Relaxed structures: Cr

In pure Cr, every Cr atom was replaced by Fe or Co. Each began in the structure of Cr, and the atoms and the lattice relaxed within its symmetry.

Co (Im-3m), spin-polarized, unstable to distortion according to a learned potential, relaxed in rev-vdW-DF2 (VASP):
{"group": "Im-3m", "cell": {"a": 2.78}, "sites": [["Co", "2a", 0, 0, 0]]}
